Monoclinic Ca4Co4Si3 from first principles

The starting structure is that of Ca4Pd4Si3 (C2/c), with Pd replaced by Co.

VASP relaxed the atoms and the lattice in PBE, with PBE PAW potentials (Si, Ca_pv, Co), a 520 eV cutoff, Gaussian smearing of 0.1 eV and 5×4×5 k-points along the computed cell's own vectors. The spins are collinear and spin–orbit coupling is left out, so no moment has an orbital part. An atom's moment is the part within a sphere round it, so the atoms' moments needn't add up to the cell's.

Computing times, on virtual CPUs of a shared server
Method | k-points | Work | Runs | Total CPU time
PBE (VASP) | 5×4×5 | 1 cell of 22 atoms, relaxed | 4 | 10 h
A total includes any relaxation, mostly from another method's geometry, and further runs for band edges, spin states, other properties or references, whose cells and meshes can differ.

The PBE formation energy is against the pure elements, each relaxed by the same method, and has no fitted corrections. In a test on known compounds, such values lay typically 0.05 eV per atom from measured enthalpies, and over 0.18 in one case of ten. It doesn't show whether the crystal is stable against other compounds.

The crystal is monoclinic, C2/c (No. 15), with a = 20.092 Å, b = 5.633 Å, c = 7.336 Å, β = 108.2°. These and the sites are of the conventional cell, and the computed one has 22 atoms.

Element | Site | Position | Spin moment in PBE (μB)
Si | 8f | 0.1770, 0.1351, 0.5715 | 0.00
Si | 4e | 0, 0.5896, 1/4 | 0.00
Ca | 8f | 0.0687, 0.1308, 0.1724 | 0.00
Ca | 8f | 0.3291, 0.1189, 0.0850 | 0.00
Co | 8f | 0.0592, 0.6300, 0.0281 | 0.00
Co | 8f | 0.2218, 0.1363, 0.3212 | 0.00

Property | Method and value
Net spin moment of the 22-atom cell | PBE gives 0.01 μB
Formation energy | PBE gives −0.333 eV/atom
Volume | PBE gives 17.92 Å³ per atom

In PBE the state given has no atom with a moment of 0.1 μB or more, and no gap or one of under 0.1 eV. Its spins started with sizes of 2.5 μB on Co. The crystal was first relaxed from a start with parallel spins, and two other patterns of signs were then tried at that geometry. Both ended with much the same moments as the first. An order that wasn't tried may lie lower. The relaxation kept the symmetry of the atoms and their starting spins. Any distortions of under 0.02 Å were then averaged out.